SrHg2CO (P3m1)

SrHg2CO was derived from SrZn2CO (P3m1; itself made from SrZn2P2 by substitution) by replacing Zn by Hg.

We optimised the atoms and lattice with plane-wave PBEsol in VASP, keeping the symmetry. For comparison we relaxed it with the machine-learned potential SevenNet-l3i5.

Computing times, on virtual CPUs of a shared server
Method | k-points | One run
PBEsol (VASP) | 13×13×6 | 2.1 min on 1 CPU
SevenNet-l3i5 | n/a | under 1 s on 1 CPU
One run is the wall time to compute the 5-atom cell from scratch, at fixed geometry with those k-points, plus any analysis of its bands, orbitals and charges, which differs between methods.

A machine-learned potential finds that this structure, once disturbed, distorts and gains at least 200 meV per atom. The density of states is a broadened average over interpolated bands, and can be 20% or more from the value at the Fermi level itself. The formation energy's elemental references include diamond-cubic C.

data_SrHg2CO
_symmetry_space_group_name_H-M 'P3m1'
_symmetry_Int_Tables_number 156
_cell_length_a 3.897
_cell_length_b 3.897
_cell_length_c 7.061
_cell_angle_alpha 90
_cell_angle_beta 90
_cell_angle_gamma 120
loop_
_atom_site_label
_atom_site_fract_x
_atom_site_fract_y
_atom_site_fract_z
C1 0 0 0.2907
O1 0.3333 0.6667 0.8313
Hg1 0.3333 0.6667 0.2996
Hg2 0 0 0.6085
Sr1 0.6667 0.3333 0.9699

Property | Method and value
Formation energy (eV/atom) | PBEsol gives −0.135, SevenNet-l3i5 gives −0.136
Volume per atom (Å³) | PBEsol gives 18.58, SevenNet-l3i5 gives 20.42
Density of states at E_F (states/eV per atom) | PBEsol gives 0.23

It has no band gap in PBEsol.

At 0 K, SevenNet-l3i5 finds a vibration that is very soft or unstable.